Relaxed structures: TiV4Mo3

In TiV4Mo3, every Ti atom was replaced by Zr, Hf or Ta. Each began in the structure of TiV4Mo3, and the atoms and the lattice relaxed within its symmetry.

TiV4Mo3 (P4/mmm), relaxed in SCAN (VASP):
{"group": "P4/mmm", "cell": {"a": 4.313, "c": 6.173}, "sites": [["Mo", "1b", 0, 0, 0.5], ["Mo", "1c", 0.5, 0.5, 0], ["Mo", "1d", 0.5, 0.5, 0.5], ["Ti", "1a", 0, 0, 0], ["V", "4i", 0, 0.5, 0.2572]]}

ZrV4Mo3 (P4/mmm), relaxed in PBEsol (our DFT code):
{"group": "P4/mmm", "cell": {"a": 4.342, "c": 6.241}, "sites": [["Mo", "1b", 0, 0, 0.5], ["Mo", "1c", 0.5, 0.5, 0], ["Mo", "1d", 0.5, 0.5, 0.5], ["V", "4i", 0, 0.5, 0.2632], ["Zr", "1a", 0, 0, 0]]}

ZrV4Mo3 (P4/mmm), relaxed in SCAN (VASP):
{"group": "P4/mmm", "cell": {"a": 4.352, "c": 6.347}, "sites": [["Mo", "1b", 0, 0, 0.5], ["Mo", "1c", 0.5, 0.5, 0], ["Mo", "1d", 0.5, 0.5, 0.5], ["V", "4i", 0, 0.5, 0.2681], ["Zr", "1a", 0, 0, 0]]}

HfV4Mo3 (P4/mmm), relaxed in PBEsol (our DFT code):
{"group": "P4/mmm", "cell": {"a": 4.335, "c": 6.242}, "sites": [["Hf", "1a", 0, 0, 0], ["Mo", "1b", 0, 0, 0.5], ["Mo", "1c", 0.5, 0.5, 0], ["Mo", "1d", 0.5, 0.5, 0.5], ["V", "4i", 0, 0.5, 0.2636]]}

HfV4Mo3 (P4/mmm), relaxed in SCAN (VASP):
{"group": "P4/mmm", "cell": {"a": 4.34, "c": 6.326}, "sites": [["Hf", "1a", 0, 0, 0], ["Mo", "1b", 0, 0, 0.5], ["Mo", "1c", 0.5, 0.5, 0], ["Mo", "1d", 0.5, 0.5, 0.5], ["V", "4i", 0, 0.5, 0.2679]]}

TaV4Mo3 (P4/mmm), relaxed in PBEsol (our DFT code):
{"group": "P4/mmm", "cell": {"a": 4.32, "c": 6.128}, "sites": [["Mo", "1b", 0, 0, 0.5], ["Mo", "1c", 0.5, 0.5, 0], ["Mo", "1d", 0.5, 0.5, 0.5], ["Ta", "1a", 0, 0, 0], ["V", "4i", 0, 0.5, 0.2554]]}

TaV4Mo3 (P4/mmm), relaxed in SCAN (VASP):
{"group": "P4/mmm", "cell": {"a": 4.327, "c": 6.179}, "sites": [["Mo", "1b", 0, 0, 0.5], ["Mo", "1c", 0.5, 0.5, 0], ["Mo", "1d", 0.5, 0.5, 0.5], ["Ta", "1a", 0, 0, 0], ["V", "4i", 0, 0.5, 0.2563]]}
